Relaxed structures: NaF

Hydrostatic pressure was applied to NaF. The atoms and the lattice relaxed at each pressure.

NaF (Fm-3m), relaxed in revPBE (Quantum ESPRESSO):
{"group": "Fm-3m", "cell": {"a": 4.791}, "sites": [["F", "4b", 0, 0, 0.5], ["Na", "4a", 0, 0, 0]]}

NaF (Fm-3m), at 1.5 GPa, relaxed in PBEsol (GPAW):
{"group": "Fm-3m", "cell": {"a": 4.59}, "sites": [["F", "4b", 0, 0, 0.5], ["Na", "4a", 0, 0, 0]]}

NaF (Fm-3m), at 1.5 GPa, relaxed in revPBE (Quantum ESPRESSO):
{"group": "Fm-3m", "cell": {"a": 4.733}, "sites": [["F", "4b", 0, 0, 0.5], ["Na", "4a", 0, 0, 0]]}

NaF (Fm-3m), at 3 GPa, relaxed in PBEsol (GPAW):
{"group": "Fm-3m", "cell": {"a": 4.552}, "sites": [["F", "4b", 0, 0, 0.5], ["Na", "4a", 0, 0, 0]]}

NaF (Fm-3m), at 3 GPa, relaxed in revPBE (Quantum ESPRESSO):
{"group": "Fm-3m", "cell": {"a": 4.684}, "sites": [["F", "4b", 0, 0, 0.5], ["Na", "4a", 0, 0, 0]]}

NaF (Fm-3m), at 4.5 GPa, relaxed in PBEsol (GPAW):
{"group": "Fm-3m", "cell": {"a": 4.519}, "sites": [["F", "4b", 0, 0, 0.5], ["Na", "4a", 0, 0, 0]]}

NaF (Fm-3m), at 4.5 GPa, relaxed in revPBE (Quantum ESPRESSO):
{"group": "Fm-3m", "cell": {"a": 4.641}, "sites": [["F", "4b", 0, 0, 0.5], ["Na", "4a", 0, 0, 0]]}
